Tetragonal V2FePt9 from first principles

This crystal was modelled from Cr2FePt9 (P4/mmm) by replacing Cr by V.

Structure relaxed by r2SCAN in a DFT program. Relaxed separately: the hybrid HSE06 and PBEsol.

Computing times, on virtual CPUs of a shared AMD EPYC server
Method | k-points | One run
r2SCAN | 9×9×3 | 2.9 min on 1 CPU
PBEsol | 9×9×3 | 1.7 min on 1 CPU
r2SCAN+rVV10 | 9×9×3 | 94 s on 4 CPUs
HSE06 | 9×9×3 | 74 s on 16 CPUs
HSE12 | 9×9×3 | 91 s on 16 CPUs
PBEsol+DMFT (w2dynamics) | 10×10×4 | not given
One run is the wall time to compute the 12-atom cell from scratch, at fixed geometry with those k-points, plus any analysis of its bands, orbitals and charges, which differs between methods. DMFT's k-points and times are for primitive cells, which can have fewer atoms, and one run covers its bands and all the iterations of its loop.

r2SCAN tends to overstate a metal's moments. HSE06 tends to make a metal's bands too wide and its moments too large, so a GGA is often nearer to measurement. The density of states is a broadened average over interpolated bands, and can be 20% or more from the value at the Fermi level itself. Bulk V2FePt9 was computed with parallel spins. At its relaxed geometry under PBEsol, the lower of two antiparallel starts ends within 15 meV per magnetic atom, so the true order is left open.

Property | Method and value
Formation energy (eV/atom) | r2SCAN gives −0.450, PBEsol gives −0.366
Spin moment per atom (μB) | r2SCAN gives 0.62, HSE06 gives 0.80, PBEsol gives 0.53
Volume per atom (Å³) | r2SCAN gives 14.75, PBEsol gives 14.44
Bulk modulus (GPa) | r2SCAN gives 253, PBEsol gives 268
Density of states within 0.4 eV of E_F (states/eV per atom) | r2SCAN gives 0.87, HSE06 gives 0.41, PBEsol gives 1.15
Shear modulus (GPa) | r2SCAN gives 107, PBEsol gives 115

It has no band gap in r2SCAN, and the states at the Fermi level are mainly Pt d and V d. It has none in HSE06 either. Dynamical mean-field theory (PBEsol+DMFT in w2dynamics; U = 6.6 eV and J = 0.82 eV on Fe d; U = 4.9 eV and J = 0.64 eV on V d) describes the paramagnet at 600 K. Such results depend on U and J. The paramagnet is a metal whose carriers scatter off the localised d electrons of Fe, so no mass enhancement is given. It has unscreened d moments of up to 2.9 μB.

At 0 K, PBEsol finds no imaginary vibration at the zone centre.

{"space_group": "P4/mmm (No. 123)", "abc_angstrom": [3.888, 3.888, 11.711], "angles": [90, 90, 90], "sites": [["V", "2g", 0, 0, 0.3307], ["Fe", "1a", 0, 0, 0], ["Pt", "1c", 0.5, 0.5, 0], ["Pt", "2e", 0, 0.5, 0.5], ["Pt", "2h", 0.5, 0.5, 0.3338], ["Pt", "4i", 0, 0.5, 0.1674]]}